Crystal record: Mg2Cu3O5 (C2/m)

Mg2Cu3O5 was modelled from Mg2Zn3O5 (C2/m; itself made from ZnO by substitution) by replacing Zn by Cu.

Method
The geometry is from PBE (VASP, 520 eV cutoff) under symmetry constraints. Values from the machine-learned potential SevenNet-l3i5 follow a separate relaxation.

Computing times, on virtual CPUs of a shared server
Method | k-points | One run
PBE (VASP) | 9×9×7 | 3.6 min on 12 CPUs
SevenNet-l3i5 | n/a | under 1 s on 1 CPU
One run is the wall time to compute the 10-atom cell from scratch, at fixed geometry with those k-points, plus any analysis of its bands, orbitals and charges, which differs between methods.

The cell's proportions changed by 22% as it relaxed. The density of states is a broadened average over interpolated bands, and can be 20% or more from the value at the Fermi level itself. PBE often misses the gap of magnetic compounds like this one. The spins were started parallel, and another order may lie lower.

Properties
Property | Method and value
Formation energy (eV/atom) | PBE gives −1.348, SevenNet-l3i5 gives −1.343
Spin moment per atom (μB) | PBE gives 0.06
Volume per atom (Å³) | PBE gives 10.06, SevenNet-l3i5 gives 9.96
Bulk modulus (GPa) | SevenNet-l3i5 gives 129
Density of states at E_F (states/eV per atom) | PBE gives 0.51

It has no band gap in PBE, and the states at the Fermi level are mainly Cu d and O p.

Stability
At 0 K, SevenNet-l3i5 finds a vibration that is very soft or unstable.

Structure
The crystal is monoclinic (C2/m). Its primitive cell in fractional coordinates:
a, b, c = 5.137, 5.137, 6.524 Å; α, β, γ = 122.9°, 122.9°, 46.43°
O 0 0 0
O 0.8258 0.8258 0.4415
O 0.6255 0.6255 0.8313
O 0.3745 0.3745 0.1687
O 0.1742 0.1742 0.5585
Mg 0.1009 0.1009 0.8014
Mg 0.8991 0.8991 0.1986
Cu 0.293 0.293 0.3891
Cu 0.707 0.707 0.6109
Cu 0.5 0.5 0